Relaxed structures: In2Al3P5

Hydrostatic pressure was applied to In2Al3P5. The atoms and the lattice relaxed at each pressure.

In2Al3P5 (I-4m2), relaxed in HSE06 (our DFT code):
{"group": "I-4m2", "cell": {"a": 3.988, "c": 28.238}, "sites": [["Al", "2b", 0, 0, 0.5], ["Al", "4e", 0, 0, 0.094], ["In", "4e", 0, 0, 0.3046], ["P", "2d", 0, 0.5, 0.75], ["P", "4f", 0, 0.5, 0.1403], ["P", "4f", 0, 0.5, 0.547]]}

In2Al3P5 (I-4m2), relaxed in vdW-DF3-opt2 (Quantum ESPRESSO):
{"group": "I-4m2", "cell": {"a": 3.997, "c": 28.312}, "sites": [["Al", "2a", 0, 0, 0], ["Al", "4e", 0, 0, 0.4061], ["In", "4e", 0, 0, 0.1953], ["P", "2c", 0, 0.5, 0.25], ["P", "4f", 0, 0.5, 0.0469], ["P", "4f", 0, 0.5, 0.6399]]}

In2Al3P5 (I-4m2), relaxed in SCAN (VASP):
{"group": "I-4m2", "cell": {"a": 3.979, "c": 28.186}, "sites": [["Al", "2b", 0, 0, 0.5], ["Al", "4e", 0, 0, 0.0941], ["In", "4e", 0, 0, 0.3045], ["P", "2d", 0, 0.5, 0.75], ["P", "4f", 0, 0.5, 0.1404], ["P", "4f", 0, 0.5, 0.547]]}

In2Al3P5 (I-4m2), relaxed in PBE0 (our DFT code):
{"group": "I-4m2", "cell": {"a": 3.983, "c": 28.247}, "sites": [["Al", "2b", 0, 0, 0.5], ["Al", "4e", 0, 0, 0.0941], ["In", "4e", 0, 0, 0.3045], ["P", "2d", 0, 0.5, 0.75], ["P", "4f", 0, 0.5, 0.1404], ["P", "4f", 0, 0.5, 0.547]]}

In2Al3P5 (I-4m2), relaxed in LDA (CP2K):
{"group": "I-4m2", "cell": {"a": 3.953, "c": 27.951}, "sites": [["Al", "2b", 0, 0, 0.5], ["Al", "4e", 0, 0, 0.0941], ["In", "4e", 0, 0, 0.3045], ["P", "2d", 0, 0.5, 0.75], ["P", "4f", 0, 0.5, 0.1403], ["P", "4f", 0, 0.5, 0.5471]]}

In2Al3P5 (I-4m2), at 1 GPa, relaxed in HSE06 (our DFT code):
{"group": "I-4m2", "cell": {"a": 3.972, "c": 28.122}, "sites": [["Al", "2b", 0, 0, 0.5], ["Al", "4e", 0, 0, 0.094], ["In", "4e", 0, 0, 0.3046], ["P", "2d", 0, 0.5, 0.75], ["P", "4f", 0, 0.5, 0.1402], ["P", "4f", 0, 0.5, 0.547]]}

In2Al3P5 (I-4m2), at 1 GPa, relaxed in PBEsol (our DFT code):
{"group": "I-4m2", "cell": {"a": 3.966, "c": 28.015}, "sites": [["Al", "2a", 0, 0, 0], ["Al", "4e", 0, 0, 0.4059], ["In", "4e", 0, 0, 0.1955], ["P", "2c", 0, 0.5, 0.25], ["P", "4f", 0, 0.5, 0.047], ["P", "4f", 0, 0.5, 0.6403]]}

In2Al3P5 (I-4m2), at 1 GPa, relaxed in r2SCAN (our DFT code):
{"group": "I-4m2", "cell": {"a": 3.974, "c": 28.157}, "sites": [["Al", "2b", 0, 0, 0.5], ["Al", "4e", 0, 0, 0.0939], ["In", "4e", 0, 0, 0.3046], ["P", "2d", 0, 0.5, 0.75], ["P", "4f", 0, 0.5, 0.1401], ["P", "4f", 0, 0.5, 0.547]]}

In2Al3P5 (I-4m2), at 1 GPa, relaxed in vdW-DF3-opt2 (Quantum ESPRESSO):
{"group": "I-4m2", "cell": {"a": 3.98, "c": 28.186}, "sites": [["Al", "2b", 0, 0, 0.5], ["Al", "4e", 0, 0, 0.0938], ["In", "4e", 0, 0, 0.3047], ["P", "2d", 0, 0.5, 0.75], ["P", "4f", 0, 0.5, 0.1399], ["P", "4f", 0, 0.5, 0.5469]]}

In2Al3P5 (I-4m2), at 1 GPa, relaxed in SCAN (VASP):
{"group": "I-4m2", "cell": {"a": 3.963, "c": 28.066}, "sites": [["Al", "2b", 0, 0, 0.5], ["Al", "4e", 0, 0, 0.0941], ["In", "4e", 0, 0, 0.3045], ["P", "2d", 0, 0.5, 0.75], ["P", "4f", 0, 0.5, 0.1403], ["P", "4f", 0, 0.5, 0.547]]}

In2Al3P5 (I-4m2), at 1 GPa, relaxed in PBE0 (our DFT code):
{"group": "I-4m2", "cell": {"a": 3.968, "c": 28.133}, "sites": [["Al", "2b", 0, 0, 0.5], ["Al", "4e", 0, 0, 0.094], ["In", "4e", 0, 0, 0.3046], ["P", "2d", 0, 0.5, 0.75], ["P", "4f", 0, 0.5, 0.1403], ["P", "4f", 0, 0.5, 0.547]]}

In2Al3P5 (I-4m2), at 1 GPa, relaxed in LDA (CP2K):
{"group": "I-4m2", "cell": {"a": 3.938, "c": 27.835}, "sites": [["Al", "2a", 0, 0, 0], ["Al", "4e", 0, 0, 0.4059], ["In", "4e", 0, 0, 0.1954], ["P", "2c", 0, 0.5, 0.25], ["P", "4f", 0, 0.5, 0.047], ["P", "4f", 0, 0.5, 0.6402]]}

In2Al3P5 (I-4m2), at 2 GPa, relaxed in HSE06 (our DFT code):
{"group": "I-4m2", "cell": {"a": 3.958, "c": 28.012}, "sites": [["Al", "2b", 0, 0, 0.5], ["Al", "4e", 0, 0, 0.0939], ["In", "4e", 0, 0, 0.3046], ["P", "2d", 0, 0.5, 0.75], ["P", "4f", 0, 0.5, 0.1402], ["P", "4f", 0, 0.5, 0.547]]}

In2Al3P5 (I-4m2), at 2 GPa, relaxed in PBEsol (our DFT code):
{"group": "I-4m2", "cell": {"a": 3.951, "c": 27.898}, "sites": [["Al", "2b", 0, 0, 0.5], ["Al", "4e", 0, 0, 0.094], ["In", "4e", 0, 0, 0.3046], ["P", "2d", 0, 0.5, 0.75], ["P", "4f", 0, 0.5, 0.1403], ["P", "4f", 0, 0.5, 0.547]]}

In2Al3P5 (I-4m2), at 2 GPa, relaxed in r2SCAN (our DFT code):
{"group": "I-4m2", "cell": {"a": 3.959, "c": 28.047}, "sites": [["Al", "2b", 0, 0, 0.5], ["Al", "4e", 0, 0, 0.0939], ["In", "4e", 0, 0, 0.3047], ["P", "2d", 0, 0.5, 0.75], ["P", "4f", 0, 0.5, 0.1401], ["P", "4f", 0, 0.5, 0.547]]}

In2Al3P5 (I-4m2), at 2 GPa, relaxed in vdW-DF3-opt2 (Quantum ESPRESSO):
{"group": "I-4m2", "cell": {"a": 3.964, "c": 28.066}, "sites": [["Al", "2b", 0, 0, 0.5], ["Al", "4e", 0, 0, 0.0938], ["In", "4e", 0, 0, 0.3047], ["P", "2d", 0, 0.5, 0.75], ["P", "4f", 0, 0.5, 0.1399], ["P", "4f", 0, 0.5, 0.5469]]}

In2Al3P5 (I-4m2), at 2 GPa, relaxed in SCAN (VASP):
{"group": "I-4m2", "cell": {"a": 3.951, "c": 27.933}, "sites": [["Al", "2a", 0, 0, 0], ["Al", "4e", 0, 0, 0.4059], ["In", "4e", 0, 0, 0.1955], ["P", "2c", 0, 0.5, 0.25], ["P", "4f", 0, 0.5, 0.0471], ["P", "4f", 0, 0.5, 0.6403]]}

In2Al3P5 (I-4m2), at 2 GPa, relaxed in PBE0 (our DFT code):
{"group": "I-4m2", "cell": {"a": 3.953, "c": 28.025}, "sites": [["Al", "2b", 0, 0, 0.5], ["Al", "4e", 0, 0, 0.094], ["In", "4e", 0, 0, 0.3046], ["P", "2d", 0, 0.5, 0.75], ["P", "4f", 0, 0.5, 0.1403], ["P", "4f", 0, 0.5, 0.547]]}

In2Al3P5 (I-4m2), at 2 GPa, relaxed in LDA (CP2K):
{"group": "I-4m2", "cell": {"a": 3.923, "c": 27.724}, "sites": [["Al", "2b", 0, 0, 0.5], ["Al", "4e", 0, 0, 0.094], ["In", "4e", 0, 0, 0.3046], ["P", "2d", 0, 0.5, 0.75], ["P", "4f", 0, 0.5, 0.1401], ["P", "4f", 0, 0.5, 0.547]]}

In2Al3P5 (I-4m2), at 3 GPa, relaxed in HSE06 (our DFT code):
{"group": "I-4m2", "cell": {"a": 3.944, "c": 27.907}, "sites": [["Al", "2b", 0, 0, 0.5], ["Al", "4e", 0, 0, 0.0939], ["In", "4e", 0, 0, 0.3047], ["P", "2d", 0, 0.5, 0.75], ["P", "4f", 0, 0.5, 0.1401], ["P", "4f", 0, 0.5, 0.547]]}

In2Al3P5 (I-4m2), at 3 GPa, relaxed in r2SCAN (our DFT code):
{"group": "I-4m2", "cell": {"a": 3.945, "c": 27.941}, "sites": [["Al", "2b", 0, 0, 0.5], ["Al", "4e", 0, 0, 0.0939], ["In", "4e", 0, 0, 0.3047], ["P", "2d", 0, 0.5, 0.75], ["P", "4f", 0, 0.5, 0.14], ["P", "4f", 0, 0.5, 0.547]]}

In2Al3P5 (I-4m2), at 3 GPa, relaxed in vdW-DF3-opt2 (Quantum ESPRESSO):
{"group": "I-4m2", "cell": {"a": 3.949, "c": 27.953}, "sites": [["Al", "2b", 0, 0, 0.5], ["Al", "4e", 0, 0, 0.0938], ["In", "4e", 0, 0, 0.3048], ["P", "2d", 0, 0.5, 0.75], ["P", "4f", 0, 0.5, 0.1398], ["P", "4f", 0, 0.5, 0.5469]]}

In2Al3P5 (I-4m2), at 3 GPa, relaxed in SCAN (VASP):
{"group": "I-4m2", "cell": {"a": 3.939, "c": 27.816}, "sites": [["Al", "2a", 0, 0, 0], ["Al", "4e", 0, 0, 0.406], ["In", "4e", 0, 0, 0.1954], ["P", "2c", 0, 0.5, 0.25], ["P", "4f", 0, 0.5, 0.047], ["P", "4f", 0, 0.5, 0.6401]]}

In2Al3P5 (I-4m2), at 3 GPa, relaxed in PBE0 (our DFT code):
{"group": "I-4m2", "cell": {"a": 3.939, "c": 27.922}, "sites": [["Al", "2b", 0, 0, 0.5], ["Al", "4e", 0, 0, 0.094], ["In", "4e", 0, 0, 0.3046], ["P", "2d", 0, 0.5, 0.75], ["P", "4f", 0, 0.5, 0.1402], ["P", "4f", 0, 0.5, 0.547]]}

In2Al3P5 (I-4m2), at 3 GPa, relaxed in LDA (CP2K):
{"group": "I-4m2", "cell": {"a": 3.91, "c": 27.618}, "sites": [["Al", "2b", 0, 0, 0.5], ["Al", "4e", 0, 0, 0.094], ["In", "4e", 0, 0, 0.3046], ["P", "2d", 0, 0.5, 0.75], ["P", "4f", 0, 0.5, 0.1401], ["P", "4f", 0, 0.5, 0.547]]}
